Relaxed structures: Co2NiSi6

One point defect at a time was put into Co2NiSi6: Si vacancy (next to 3 Co, 1 Ni and 6 Si); Co vacancy; Co interstitial. The perfect cell has 36 atoms. Its lattice was held, and the atoms relaxed.

Co2NiSi6 (P-3m1), relaxed in PBE (VASP):
{"group": "P-3m1", "cell": {"a": 3.791, "c": 9.349}, "sites": [["Co", "2d", "1/3", "2/3", 0.6676], ["Ni", "1a", 0, 0, 0], ["Si", "2c", 0, 0, 0.2547], ["Si", "2d", "1/3", "2/3", 0.419], ["Si", "2d", "1/3", "2/3", 0.912]]}

A neutral Si vacancy (next to 3 Co, 1 Ni and 6 Si) in Co2NiSi6 (P-3m1), 36-atom cell, relaxed in PBE (VASP):
{"group": "P3m1", "cell": {"a": 7.582, "c": 9.349}, "sites": [["Co", "1b", "1/3", "2/3", 0.6627], ["Co", "1c", "2/3", "1/3", 0.3322], ["Co", "3d", 0.1651, 0.3303, 0.3308], ["Co", "3d", 0.3319, 0.166, 0.6708], ["Ni", "1a", 0, 0, 0.0111], ["Ni", "3d", 0.0004, 0.5002, 0.9976], ["Si", "1a", 0, 0, 0.749], ["Si", "1b", "1/3", "2/3", 0.4142], ["Si", "1b", "1/3", "2/3", 0.9103], ["Si", "1c", "2/3", "1/3", 0.0875], ["Si", "1c", "2/3", "1/3", 0.5802], ["Si", "3d", 0.0009, 0.5004, 0.7447], ["Si", "3d", 0.1658, 0.3315, 0.5797], ["Si", "3d", 0.168, 0.3361, 0.0867], ["Si", "3d", 0.3308, 0.1654, 0.9155], ["Si", "3d", 0.3336, 0.1668, 0.421], ["Si", "3d", 0.5005, 0.001, 0.2525]]}

A neutral Co vacancy in Co2NiSi6 (P-3m1), 36-atom cell, relaxed in PBE (VASP):
{"group": "P3m1", "cell": {"a": 7.582, "c": 9.349}, "sites": [["Co", "1b", "1/3", "2/3", 0.3253], ["Co", "3d", 0.0004, 0.5002, 0.6685], ["Co", "3d", 0.33, 0.165, 0.3373], ["Ni", "1c", "2/3", "1/3", 0.0068], ["Ni", "3d", 0.1637, 0.3274, 0.996], ["Si", "1a", 0, 0, 0.4286], ["Si", "1a", 0, 0, 0.8918], ["Si", "1b", "1/3", "2/3", 0.0816], ["Si", "1b", "1/3", "2/3", 0.5787], ["Si", "1c", "2/3", "1/3", 0.2601], ["Si", "1c", "2/3", "1/3", 0.7487], ["Si", "3d", 0.002, 0.501, 0.4176], ["Si", "3d", 0.163, 0.3261, 0.742], ["Si", "3d", 0.1656, 0.3312, 0.2526], ["Si", "3d", 0.3312, 0.1656, 0.5838], ["Si", "3d", 0.3316, 0.1658, 0.0911], ["Si", "3d", 0.5007, 0.0014, 0.9146]]}

A neutral Co interstitial in Co2NiSi6 (P-3m1), 36-atom cell, relaxed in PBE (VASP):
{"group": "P-3m1", "cell": {"a": 7.582, "c": 9.349}, "sites": [["Co", "1a", 0, 0, 0], ["Co", "2d", "1/3", "2/3", 0.172], ["Co", "6i", 0.1643, 0.3285, 0.8362], ["Ni", "1b", 0, 0, 0.5], ["Ni", "3f", 0, 0.5, 0.5], ["Si", "2c", 0, 0, 0.2565], ["Si", "2d", "1/3", "2/3", 0.4129], ["Si", "2d", "1/3", "2/3", 0.9198], ["Si", "6i", 0.0015, 0.5008, 0.754], ["Si", "6i", 0.1665, 0.3329, 0.5885], ["Si", "6i", 0.1737, 0.3475, 0.0858]]}
